Relaxed structures: InGa5Se5S

Hydrostatic pressure was applied to InGa5Se5S. The atoms and the lattice relaxed at each pressure.

InGa5Se5S (Cm), relaxed in HSE06+D3(BJ):
{"group": "Cm", "cell": {"a": 15.835, "b": 3.744, "c": 11.68, "beta": 124.38}, "sites": [["Ga", "2a", 0.0674, 0, 0.9839], ["Ga", "2a", 0.2453, 0.5, 0.3161], ["Ga", "2a", 0.2609, 0, 0.679], ["Ga", "2a", 0.4004, 0, 0.6465], ["Ga", "2a", 0.4279, 0.5, 0.0154], ["In", "2a", 0.1011, 0.5, 0.3571], ["S", "2a", 0.0921, 0, 0.4911], ["Se", "2a", 0.0211, 0, 0.7453], ["Se", "2a", 0.1885, 0.5, 0.0737], ["Se", "2a", 0.2536, 0.5, 0.8077], ["Se", "2a", 0.3651, 0, 0.4127], ["Se", "2a", 0.4127, 0, 0.1373]]}

InGa5Se5S (Cm), at 1 GPa, relaxed in r2SCAN+D3(BJ):
{"group": "Cm", "cell": {"a": 15.914, "b": 3.751, "c": 11.72, "beta": 124.5}, "sites": [["Ga", "2a", 0.0716, 0, 0.9847], ["Ga", "2a", 0.1003, 0.5, 0.3533], ["Ga", "2a", 0.2387, 0.5, 0.3214], ["Ga", "2a", 0.2549, 0, 0.6839], ["Ga", "2a", 0.4333, 0.5, 0.0158], ["In", "2a", 0.3981, 0, 0.643], ["S", "2a", 0.4072, 0.5, 0.5087], ["Se", "2a", 0.0867, 0.5, 0.8632], ["Se", "2a", 0.1355, 0.5, 0.5869], ["Se", "2a", 0.2454, 0, 0.1926], ["Se", "2a", 0.3125, 0, 0.9262], ["Se", "2a", 0.4799, 0.5, 0.2544]]}

InGa5Se5S (Cm), at 1 GPa, relaxed in rVV10:
{"group": "Cm", "cell": {"a": 15.895, "b": 3.838, "c": 11.862, "beta": 123.64}, "sites": [["Ga", "2a", 0.0732, 0, 0.9847], ["Ga", "2a", 0.0986, 0.5, 0.3531], ["Ga", "2a", 0.2398, 0.5, 0.3208], ["Ga", "2a", 0.2535, 0, 0.6841], ["Ga", "2a", 0.4322, 0.5, 0.0164], ["In", "2a", 0.3998, 0, 0.6429], ["S", "2a", 0.4092, 0.5, 0.5081], ["Se", "2a", 0.0897, 0.5, 0.8625], ["Se", "2a", 0.1326, 0.5, 0.5875], ["Se", "2a", 0.2487, 0, 0.1923], ["Se", "2a", 0.3098, 0, 0.9268], ["Se", "2a", 0.4767, 0.5, 0.2549]]}

InGa5Se5S (Cm), at 1 GPa, relaxed in HSE06+D3(BJ):
{"group": "Cm", "cell": {"a": 15.592, "b": 3.724, "c": 11.564, "beta": 124.0}, "sites": [["Ga", "2a", 0.073, 0, 0.9844], ["Ga", "2a", 0.0989, 0.5, 0.3537], ["Ga", "2a", 0.2399, 0.5, 0.3208], ["Ga", "2a", 0.2536, 0, 0.6841], ["Ga", "2a", 0.432, 0.5, 0.0163], ["In", "2a", 0.3995, 0, 0.6427], ["S", "2a", 0.41, 0.5, 0.5085], ["Se", "2a", 0.0892, 0.5, 0.862], ["Se", "2a", 0.1327, 0.5, 0.5876], ["Se", "2a", 0.2485, 0, 0.1919], ["Se", "2a", 0.3098, 0, 0.9269], ["Se", "2a", 0.477, 0.5, 0.2551]]}

InGa5Se5S (Cm), at 2 GPa, relaxed in r2SCAN+D3(BJ):
{"group": "Cm", "cell": {"a": 15.684, "b": 3.732, "c": 11.61, "beta": 124.15}, "sites": [["Ga", "2a", 0.0724, 0, 0.9845], ["Ga", "2a", 0.0996, 0.5, 0.3535], ["Ga", "2a", 0.2395, 0.5, 0.3212], ["Ga", "2a", 0.2538, 0, 0.6841], ["Ga", "2a", 0.4327, 0.5, 0.016], ["In", "2a", 0.3986, 0, 0.6428], ["S", "2a", 0.4091, 0.5, 0.5083], ["Se", "2a", 0.0884, 0.5, 0.8626], ["Se", "2a", 0.1334, 0.5, 0.5872], ["Se", "2a", 0.2473, 0, 0.1922], ["Se", "2a", 0.3109, 0, 0.9269], ["Se", "2a", 0.4782, 0.5, 0.2547]]}

InGa5Se5S (Cm), at 2 GPa, relaxed in rVV10:
{"group": "Cm", "cell": {"a": 15.696, "b": 3.816, "c": 11.756, "beta": 123.4}, "sites": [["Ga", "2a", 0.0738, 0, 0.9845], ["Ga", "2a", 0.0981, 0.5, 0.3533], ["Ga", "2a", 0.2404, 0.5, 0.3206], ["Ga", "2a", 0.2527, 0, 0.6843], ["Ga", "2a", 0.4318, 0.5, 0.0165], ["In", "2a", 0.4001, 0, 0.6427], ["S", "2a", 0.4109, 0.5, 0.5079], ["Se", "2a", 0.0912, 0.5, 0.8619], ["Se", "2a", 0.1309, 0.5, 0.5877], ["Se", "2a", 0.2504, 0, 0.1919], ["Se", "2a", 0.3085, 0, 0.9273], ["Se", "2a", 0.4752, 0.5, 0.2552]]}

InGa5Se5S (Cm), at 2 GPa, relaxed in HSE06+D3(BJ):
{"group": "Cm", "cell": {"a": 15.411, "b": 3.705, "c": 11.472, "beta": 123.76}, "sites": [["Ga", "2a", 0.0736, 0, 0.9842], ["Ga", "2a", 0.0984, 0.5, 0.3539], ["Ga", "2a", 0.2405, 0.5, 0.3206], ["Ga", "2a", 0.2528, 0, 0.6843], ["Ga", "2a", 0.4316, 0.5, 0.0164], ["In", "2a", 0.3998, 0, 0.6426], ["S", "2a", 0.4116, 0.5, 0.5082], ["Se", "2a", 0.0907, 0.5, 0.8615], ["Se", "2a", 0.131, 0.5, 0.5879], ["Se", "2a", 0.2501, 0, 0.1915], ["Se", "2a", 0.3085, 0, 0.9275], ["Se", "2a", 0.4755, 0.5, 0.2554]]}

InGa5Se5S (Cm), at 3 GPa, relaxed in r2SCAN+D3(BJ):
{"group": "Cm", "cell": {"a": 15.51, "b": 3.714, "c": 11.522, "beta": 123.92}, "sites": [["Ga", "2a", 0.0729, 0, 0.9843], ["Ga", "2a", 0.0992, 0.5, 0.3537], ["Ga", "2a", 0.24, 0.5, 0.321], ["Ga", "2a", 0.2531, 0, 0.6843], ["Ga", "2a", 0.4323, 0.5, 0.0162], ["In", "2a", 0.3988, 0, 0.6427], ["S", "2a", 0.4107, 0.5, 0.5081], ["Se", "2a", 0.0898, 0.5, 0.862], ["Se", "2a", 0.1319, 0.5, 0.5874], ["Se", "2a", 0.2488, 0, 0.1918], ["Se", "2a", 0.3097, 0, 0.9274], ["Se", "2a", 0.4768, 0.5, 0.255]]}

InGa5Se5S (Cm), at 3 GPa, relaxed in rVV10:
{"group": "Cm", "cell": {"a": 15.54, "b": 3.794, "c": 11.668, "beta": 123.23}, "sites": [["Ga", "2a", 0.0743, 0, 0.9844], ["Ga", "2a", 0.0978, 0.5, 0.3535], ["Ga", "2a", 0.2408, 0.5, 0.3205], ["Ga", "2a", 0.252, 0, 0.6844], ["Ga", "2a", 0.4315, 0.5, 0.0167], ["In", "2a", 0.4002, 0, 0.6426], ["S", "2a", 0.4123, 0.5, 0.5077], ["Se", "2a", 0.0923, 0.5, 0.8614], ["Se", "2a", 0.1295, 0.5, 0.5878], ["Se", "2a", 0.2517, 0, 0.1916], ["Se", "2a", 0.3075, 0, 0.9278], ["Se", "2a", 0.4741, 0.5, 0.2555]]}

InGa5Se5S (Cm), at 3 GPa, relaxed in HSE06+D3(BJ):
{"group": "Cm", "cell": {"a": 15.264, "b": 3.688, "c": 11.39, "beta": 123.56}, "sites": [["Ga", "2a", 0.0742, 0, 0.9842], ["Ga", "2a", 0.0979, 0.5, 0.354], ["Ga", "2a", 0.241, 0.5, 0.3206], ["Ga", "2a", 0.2521, 0, 0.6844], ["Ga", "2a", 0.4313, 0.5, 0.0165], ["In", "2a", 0.4, 0, 0.6426], ["S", "2a", 0.4129, 0.5, 0.508], ["Se", "2a", 0.0918, 0.5, 0.861], ["Se", "2a", 0.1296, 0.5, 0.5881], ["Se", "2a", 0.2514, 0, 0.1912], ["Se", "2a", 0.3075, 0, 0.928], ["Se", "2a", 0.4744, 0.5, 0.2557]]}

InGa5Se5S (Cm), at 4 GPa, relaxed in r2SCAN+D3(BJ):
{"group": "Cm", "cell": {"a": 15.368, "b": 3.698, "c": 11.444, "beta": 123.74}, "sites": [["Ga", "2a", 0.0679, 0, 0.9838], ["Ga", "2a", 0.2476, 0.5, 0.3156], ["Ga", "2a", 0.2595, 0, 0.679], ["Ga", "2a", 0.4012, 0, 0.6462], ["Ga", "2a", 0.4265, 0.5, 0.0158], ["In", "2a", 0.101, 0.5, 0.3573], ["S", "2a", 0.0881, 0, 0.4921], ["Se", "2a", 0.0243, 0, 0.7448], ["Se", "2a", 0.1912, 0.5, 0.0722], ["Se", "2a", 0.25, 0.5, 0.8084], ["Se", "2a", 0.3694, 0, 0.4124], ["Se", "2a", 0.4091, 0, 0.1384]]}

InGa5Se5S (Cm), at 4 GPa, relaxed in rVV10:
{"group": "Cm", "cell": {"a": 15.412, "b": 3.774, "c": 11.59, "beta": 123.12}, "sites": [["Ga", "2a", 0.0747, 0, 0.9843], ["Ga", "2a", 0.0975, 0.5, 0.3536], ["Ga", "2a", 0.2412, 0.5, 0.3205], ["Ga", "2a", 0.2514, 0, 0.6844], ["Ga", "2a", 0.4314, 0.5, 0.0167], ["In", "2a", 0.4002, 0, 0.6427], ["S", "2a", 0.4134, 0.5, 0.5076], ["Se", "2a", 0.0932, 0.5, 0.861], ["Se", "2a", 0.1283, 0.5, 0.5879], ["Se", "2a", 0.2528, 0, 0.1914], ["Se", "2a", 0.3068, 0, 0.9283], ["Se", "2a", 0.4732, 0.5, 0.2557]]}

InGa5Se5S (Cm), at 4 GPa, relaxed in HSE06+D3(BJ):
{"group": "Cm", "cell": {"a": 15.144, "b": 3.671, "c": 11.325, "beta": 123.46}, "sites": [["Ga", "2a", 0.0744, 0, 0.9841], ["Ga", "2a", 0.0978, 0.5, 0.3541], ["Ga", "2a", 0.2414, 0.5, 0.3205], ["Ga", "2a", 0.2517, 0, 0.6845], ["Ga", "2a", 0.431, 0.5, 0.0166], ["In", "2a", 0.4, 0, 0.6424], ["S", "2a", 0.414, 0.5, 0.5079], ["Se", "2a", 0.0926, 0.5, 0.8607], ["Se", "2a", 0.1285, 0.5, 0.5881], ["Se", "2a", 0.2525, 0, 0.1909], ["Se", "2a", 0.3066, 0, 0.9283], ["Se", "2a", 0.4735, 0.5, 0.2559]]}
